Relaxed structures: AuIn4

Films of AuIn4 with (001) faces were cut to different thicknesses. Each has the bulk's composition, and bare surfaces. The in-plane lattice was held at the bulk's, and all atoms relaxed.

AuIn4 (Ccce), relaxed in PBEsol (Quantum ESPRESSO):
{"group": "Ccce", "origin": 2, "cell": {"a": 6.424, "b": 11.777, "c": 6.368}, "sites": [["Au", "4b", 0, 0.25, 0.75], ["In", "16i", 0.1706, 0.118, 0.0782]]}

The (001) surface of AuIn4 (Ccce), 6.4 Å film, relaxed in PBEsol (Quantum ESPRESSO):
10
Lattice="6.4265 0 0 -3.2132 5.8859 0 0 0 18.3834" pbc="T T F"
In 4.473 1.413 6.733
In -1.26 4.283 6.733
Au 3.213 5.791 7.85
In 2.139 1.501 8.442
In 1.074 4.196 8.442
In 5.352 1.501 9.942
In -2.139 4.196 9.942
Au 0 5.791 10.534
In 1.26 1.413 11.651
In 1.953 4.283 11.651

The (001) surface of AuIn4 (Ccce), 9.6 Å film, relaxed in PBEsol (Quantum ESPRESSO):
15
Lattice="6.4265 0 0 -3.2132 5.8859 0 0 0 21.5742" pbc="T T F"
In 4.367 1.361 6.679
In -1.154 4.335 6.679
Au 3.213 5.791 7.74
In 2.113 1.443 8.64
In 1.101 4.254 8.64
In 5.334 1.493 9.806
In -2.121 4.204 9.806
Au 0 5.791 10.787
In 1.093 1.493 11.768
In 2.121 4.204 11.768
In 4.314 1.443 12.934
In -1.101 4.254 12.934
Au 3.213 5.791 13.834
In 2.059 1.361 14.895
In 1.154 4.335 14.895

The (001) surface of AuIn4 (Ccce), 12.8 Å film, relaxed in PBEsol (Quantum ESPRESSO):
20
Lattice="6.4265 0 0 -3.2132 5.8859 0 0 0 24.7651" pbc="T T F"
In 4.383 1.372 6.645
In -1.17 4.324 6.645
Au 3.213 5.791 7.728
In 2.128 1.449 8.608
In 1.085 4.248 8.608
In 5.354 1.488 9.798
In -2.141 4.209 9.798
Au 0 5.791 10.749
In 1.099 1.448 11.865
In 2.114 4.249 11.865
In 4.313 1.448 12.9
In -1.099 4.249 12.9
Au 3.213 5.791 14.016
In 2.141 1.488 14.967
In 1.072 4.209 14.967
In 5.342 1.449 16.157
In -2.128 4.248 16.157
Au 0 5.791 17.037
In 1.17 1.372 18.12
In 2.043 4.324 18.12
